Relaxed structures: Cs2GeCl6

In Cs2GeCl6, every Ge atom was replaced by Si or Pb. Each began in the structure of Cs2GeCl6, and the atoms and the lattice relaxed within its symmetry.

Cs2GeCl6 (Fm-3m), relaxed in HSE06 (VASP):
{"group": "Fm-3m", "cell": {"a": 10.487}, "sites": [["Cl", "24e", 0, 0, 0.2198], ["Cs", "8c", 0.25, 0.25, 0.25], ["Ge", "4a", 0, 0, 0]]}

Cs2GeCl6 (Fm-3m), relaxed in LDA (GPAW):
{"group": "Fm-3m", "cell": {"a": 9.868}, "sites": [["Cl", "24e", 0, 0, 0.2329], ["Cs", "8c", 0.25, 0.25, 0.25], ["Ge", "4a", 0, 0, 0]]}

Cs2SiCl6 (Fm-3m), relaxed in HSE06 (VASP):
{"group": "Fm-3m", "cell": {"a": 10.416}, "sites": [["Cl", "24e", 0, 0, 0.213], ["Cs", "8c", 0.25, 0.25, 0.25], ["Si", "4a", 0, 0, 0]]}

Cs2SiCl6 (Fm-3m), relaxed in PBEsol (VASP):
{"group": "Fm-3m", "cell": {"a": 10.146}, "sites": [["Cl", "24e", 0, 0, 0.2193], ["Cs", "8c", 0.25, 0.25, 0.25], ["Si", "4a", 0, 0, 0]]}

Cs2SiCl6 (Fm-3m), relaxed in LDA (GPAW):
{"group": "Fm-3m", "cell": {"a": 9.82}, "sites": [["Cl", "24e", 0, 0, 0.2256], ["Cs", "8c", 0.25, 0.25, 0.25], ["Si", "4a", 0, 0, 0]]}

Cs2PbCl6 (Fm-3m), relaxed in HSE06 (VASP):
{"group": "Fm-3m", "cell": {"a": 10.726}, "sites": [["Cl", "24e", 0, 0, 0.2359], ["Cs", "8c", 0.25, 0.25, 0.25], ["Pb", "4a", 0, 0, 0]]}

Cs2PbCl6 (Fm-3m), relaxed in LDA (GPAW):
{"group": "Fm-3m", "cell": {"a": 10.063}, "sites": [["Cl", "24e", 0, 0, 0.2504], ["Cs", "8c", 0.25, 0.25, 0.25], ["Pb", "4a", 0, 0, 0]]}

Cs2PbCl6 (Fm-3m), held on the lattice of Cs2GeCl6, relaxed in HSE06 (VASP):
{"group": "Fm-3m", "cell": {"a": 10.489}, "sites": [["Cl", "24e", 0, 0, 0.2407], ["Cs", "8c", 0.25, 0.25, 0.25], ["Pb", "4a", 0, 0, 0]]}

Cs2PbCl6 (Fm-3m), held on the lattice of Cs2GeCl6, relaxed in PBEsol (VASP):
{"group": "Fm-3m", "cell": {"a": 10.207}, "sites": [["Cl", "24e", 0, 0, 0.2483], ["Cs", "8c", 0.25, 0.25, 0.25], ["Pb", "4a", 0, 0, 0]]}

Cs2PbCl6 (Fm-3m), held on the lattice of Cs2GeCl6, relaxed in r2SCAN (VASP):
{"group": "Fm-3m", "cell": {"a": 10.323}, "sites": [["Cl", "24e", 0, 0, 0.2461], ["Cs", "8c", 0.25, 0.25, 0.25], ["Pb", "4a", 0, 0, 0]]}

Cs2PbCl6 (Fm-3m), held on the lattice of Cs2GeCl6, relaxed in LDA (GPAW):
{"group": "Fm-3m", "cell": {"a": 9.87}, "sites": [["Cl", "24e", 0, 0, 0.2544], ["Cs", "8c", 0.25, 0.25, 0.25], ["Pb", "4a", 0, 0, 0]]}
